Tetragonal MgCu2Zn from first principles

This crystal was derived from MgPd2Zn (Cmmm) by replacing Pd by Cu.

The geometry is from r2SCAN (our DFT code, 500 eV cutoff) under symmetry constraints. Values from PBEsol (our DFT code) follow a separate relaxation.

Computing times, on virtual CPUs of a shared AMD EPYC server
Method | k-points | One run
r2SCAN (our DFT code) | 8×8×12 | 27 s on 1 CPU
PBEsol (our DFT code) | 8×8×12 | 27 s on 1 CPU
r2SCAN+SOC (our DFT code) | 8×8×12 | 46 s on 1 CPU
TM (VASP) | 8×8×12 | not given
HSE06 (our DFT code) | 7×7×10 | 53 s on 2 CPUs
HISS+SOC (our DFT code) | 7×7×10 | 86 s on 8 CPUs
One run is the wall time to compute the 4-atom cell from scratch, at fixed geometry with those k-points, plus any analysis of its bands, orbitals and charges, which differs between methods.

The cell's proportions changed by 36% as it relaxed. The plasma energy is the unscreened one, from the bands' slopes on the Fermi surface, which was sampled on a fine grid of its own, and not on the k-mesh. It is not the plasmon's energy, which is shifted by transitions between bands. Among metals that have been measured, Drude fits to optical data mostly come within 10% of such values for simple and noble metals. They are up to about 40% lower for transition metals and their compounds, and lower still for strongly correlated ones. The mean over directions is a root mean square. The product ρλ of resistivity and mean free path follows from the Fermi surface alone, which was sampled on a fine grid of its own, and not on the k-mesh. It assumes one mean free path λ for all electrons, and gives neither ρ nor λ by itself. The smaller it is, the less resistivity a thin film's or wire's surfaces add. As a guide to real films it is rough: among metals that have been measured, fits to resistivity against thickness match it for some, and are larger for most, at times tenfold. The mean over directions is a harmonic one.

{"space_group": "P4/mmm (No. 123)", "abc_angstrom": [4.007, 4.007, 3.39], "angles": [90, 90, 90], "sites": [["Mg", "1a", 0, 0, 0], ["Zn", "1c", 0.5, 0.5, 0], ["Cu", "2e", 0, 0.5, 0.5]]}

Property | r2SCAN | PBEsol
Formation energy (eV/atom) | −0.067 | −0.067
Volume per atom (Å³) | 13.61 | 13.46
Drude plasma energy (mean over directions), in eV | 8.99 | 8.86
Resistivity times mean free path, ρλ (mean over directions), in 10⁻¹⁶ Ω m² | 7.82 | 7.76

It has no band gap in r2SCAN. It has none in HSE06 or HISS+SOC either. The machine-learned potential PET-MAD-S 1.6 has no result, as it relaxes the parent to another structure.

At 0 K, PBEsol finds no imaginary vibration at the zone centre.